W2Se3Te (Pm)

The starting structure is a calculated one from the Open Quantum Materials Database.

How was it computed?
We optimised the atoms and lattice with plane-wave r2SCAN+D3(BJ) in VASP, keeping the symmetry. For comparison we relaxed it with rev-vdW-DF2 (VASP).

Computing times, on virtual CPUs of a shared Intel Xeon server
Method | k-points | One run
r2SCAN+D3(BJ) (VASP) | 7×12×6 | not given
r2SCAN+D3(BJ) (GPAW) | 7×12×6 | 4.2 min on 8 CPUs
rev-vdW-DF2 (VASP) | 7×12×6 | not given
r2SCAN+rVV10 (VASP) | 7×12×6 | not given
HSE06+D3(BJ) (VASP) | 6×12×6 | not given
One run is the wall time to compute the 6-atom cell from scratch, at fixed geometry with those k-points, plus any analysis of its bands, orbitals and charges, which differs between methods. HSE06+D3(BJ) (VASP) takes its exact exchange from every second k-point along each axis.

The density of states is a broadened average over interpolated bands, and can be 20% or more from the value at the Fermi level itself.

Where are the atoms?
The crystal is monoclinic (Pm). Its primitive cell in JSON:
{"lattice_angstrom": [[6.0721, 0.0, 0.0331], [0.0, 3.3302, 0.0], [-0.0244, 0.0, 6.7239]], "species": ["Se", "Se", "Se", "Te", "W", "W"], "fractional": [[0.7299, 0.0, 0.7085], [0.8985, 0.5, 0.2617], [0.2392, 0.5, 0.7906], [0.3854, 0.0, 0.2278], [0.9999, 0.0, 0.9986], [0.6336, 0.5, 0.9725]]}

What does the calculation predict?
Formation energy (eV/atom): r2SCAN+D3(BJ) gives −0.426, rev-vdW-DF2 gives −0.370
Volume per atom (Å³): r2SCAN+D3(BJ) gives 22.66, rev-vdW-DF2 gives 22.75
Density of states at E_F (states/eV per atom): r2SCAN+D3(BJ) gives 0.13, rev-vdW-DF2 gives 0.18

It has no band gap in r2SCAN+D3(BJ), and the states at the Fermi level are mainly W d and Se p.